Relaxed structures: YBa2Cu3O7

A uniaxial stress strained YBa2Cu3O7 along [100]. Positive strain is tensile. The atoms and the rest of the lattice relaxed, so that the only stress is the imposed one.

YBa2Cu3O7 (Pmmm), +1% uniaxial strain along [100], relaxed in r2SCAN (VASP):
{"group": "Pmmm", "cell": {"a": 3.851, "b": 3.864, "c": 11.598}, "sites": [["Ba", "2t", 0.5, 0.5, 0.182], ["Cu", "1a", 0, 0, 0], ["Cu", "2q", 0, 0, 0.3533], ["O", "1e", 0, 0.5, 0], ["O", "2q", 0, 0, 0.1605], ["O", "2r", 0, 0.5, 0.3783], ["O", "2s", 0.5, 0, 0.3773], ["Y", "1h", 0.5, 0.5, 0.5]]}

YBa2Cu3O7 (Pmmm), +1% uniaxial strain along [100], relaxed in PBEsol (VASP):
{"group": "Pmmm", "cell": {"a": 3.825, "b": 3.848, "c": 11.473}, "sites": [["Ba", "2t", 0.5, 0.5, 0.182], ["Cu", "1a", 0, 0, 0], ["Cu", "2q", 0, 0, 0.3512], ["O", "1e", 0, 0.5, 0], ["O", "2q", 0, 0, 0.1622], ["O", "2r", 0, 0.5, 0.3778], ["O", "2s", 0.5, 0, 0.3771], ["Y", "1h", 0.5, 0.5, 0.5]]}

YBa2Cu3O7 (Pmmm), +2% uniaxial strain along [100], relaxed in r2SCAN (VASP):
{"group": "Pmmm", "cell": {"a": 3.847, "b": 3.889, "c": 11.572}, "sites": [["Ba", "2t", 0.5, 0.5, 0.1822], ["Cu", "1a", 0, 0, 0], ["Cu", "2q", 0, 0, 0.3533], ["O", "1b", 0.5, 0, 0], ["O", "2q", 0, 0, 0.161], ["O", "2r", 0, 0.5, 0.3763], ["O", "2s", 0.5, 0, 0.379], ["Y", "1h", 0.5, 0.5, 0.5]]}

YBa2Cu3O7 (Pmmm), +2% uniaxial strain along [100], relaxed in PBEsol (VASP):
{"group": "Pmmm", "cell": {"a": 3.831, "b": 3.863, "c": 11.448}, "sites": [["Ba", "2t", 0.5, 0.5, 0.1822], ["Cu", "1a", 0, 0, 0], ["Cu", "2q", 0, 0, 0.3513], ["O", "1b", 0.5, 0, 0], ["O", "2q", 0, 0, 0.1627], ["O", "2r", 0, 0.5, 0.376], ["O", "2s", 0.5, 0, 0.3786], ["Y", "1h", 0.5, 0.5, 0.5]]}

YBa2Cu3O7 (Pmmm), +3% uniaxial strain along [100], relaxed in r2SCAN (VASP):
{"group": "Pmmm", "cell": {"a": 3.832, "b": 3.927, "c": 11.548}, "sites": [["Ba", "2t", 0.5, 0.5, 0.1823], ["Cu", "1a", 0, 0, 0], ["Cu", "2q", 0, 0, 0.3531], ["O", "1b", 0.5, 0, 0], ["O", "2q", 0, 0, 0.1615], ["O", "2r", 0, 0.5, 0.3755], ["O", "2s", 0.5, 0, 0.3795], ["Y", "1h", 0.5, 0.5, 0.5]]}

YBa2Cu3O7 (Pmmm), +3% uniaxial strain along [100], relaxed in PBEsol (VASP):
{"group": "Pmmm", "cell": {"a": 3.815, "b": 3.901, "c": 11.425}, "sites": [["Ba", "2t", 0.5, 0.5, 0.1824], ["Cu", "1a", 0, 0, 0], ["Cu", "2q", 0, 0, 0.3513], ["O", "1b", 0.5, 0, 0], ["O", "2q", 0, 0, 0.1631], ["O", "2r", 0, 0.5, 0.3751], ["O", "2s", 0.5, 0, 0.3793], ["Y", "1h", 0.5, 0.5, 0.5]]}

YBa2Cu3O7 (Pmmm), +3% uniaxial strain along [100], other dimensions held, relaxed in r2SCAN (VASP):
{"group": "Pmmm", "cell": {"a": 3.882, "b": 3.927, "c": 11.625}, "sites": [["Ba", "2t", 0.5, 0.5, 0.1823], ["Cu", "1a", 0, 0, 0], ["Cu", "2q", 0, 0, 0.3538], ["O", "1b", 0.5, 0, 0], ["O", "2q", 0, 0, 0.1605], ["O", "2r", 0, 0.5, 0.3767], ["O", "2s", 0.5, 0, 0.3793], ["Y", "1h", 0.5, 0.5, 0.5]]}

YBa2Cu3O7 (Pmmm), +3% uniaxial strain along [100], other dimensions held, relaxed in PBEsol (VASP):
{"group": "Pmmm", "cell": {"a": 3.867, "b": 3.901, "c": 11.5}, "sites": [["Ba", "2t", 0.5, 0.5, 0.1824], ["Cu", "1a", 0, 0, 0], ["Cu", "2q", 0, 0, 0.3516], ["O", "1b", 0.5, 0, 0], ["O", "2q", 0, 0, 0.1623], ["O", "2r", 0, 0.5, 0.3764], ["O", "2s", 0.5, 0, 0.3789], ["Y", "1h", 0.5, 0.5, 0.5]]}
